Cs3KCl2I2 (I4/mmm)

This crystal was built from Tl2ClBr (P4/mmm; itself made from TlBr by substitution) by replacing Br by I, then replacing Tl by K, then replacing 75% of the K by Cs in an ordered pattern.

How was it computed?
The geometry is from PBEsol (420 eV cutoff) under symmetry constraints. Values from the machine-learned potential PET-OMAD-S and r2SCAN follow a separate relaxation.

Computing times, on virtual CPUs of a shared Intel Xeon (Granite Rapids) server
Method | k-points | One run
PBEsol | 4×4×4 | 58 s on 1 CPU
r2SCAN | 4×4×4 | 49 s on 1 CPU
PET-OMAD-S | n/a | under 1 s on 1 CPU
One run is the wall time to compute the 8-atom cell from scratch, at fixed geometry with those k-points, plus any analysis of its bands, orbitals and charges, which differs between methods.

A machine-learned potential finds that this structure, once disturbed, distorts and gains at least 13 meV per atom. Spin-orbit coupling is left out of the properties listed below, though the crystal holds I. The formation energy's elemental references include the I2 molecule.

Where are the atoms?
{"space_group": "I4/mmm (No. 139)", "abc_angstrom": [7.303, 7.303, 14.149], "angles": [90, 90, 90], "sites": [["Cl", "4c", 0, 0.5, 0], ["I", "4e", 0, 0, 0.2628], ["Cs", "2a", 0, 0, 0], ["K", "2b", 0, 0, 0.5], ["Cs", "4d", 0, 0.5, 0.25]]}

What does the calculation predict?
Property | Method and value
Band gap (eV) | PBEsol gives 4.07, r2SCAN gives 4.65
Formation energy (eV/atom) | PBEsol gives −1.791, PET-OMAD-S gives −1.767, r2SCAN gives −1.993
Volume per atom (Å³) | PBEsol gives 47.16, PET-OMAD-S gives 46.94, r2SCAN gives 49.51
Bulk modulus (GPa) | PBEsol gives 12, PET-OMAD-S gives 13

In PBEsol the gap is direct in this ordered cell; the valence edge is mainly I p.

What is known of its stability?
At 0 K, PBEsol finds it unstable, with imaginary vibration at the zone centre (down to 67i cm⁻¹).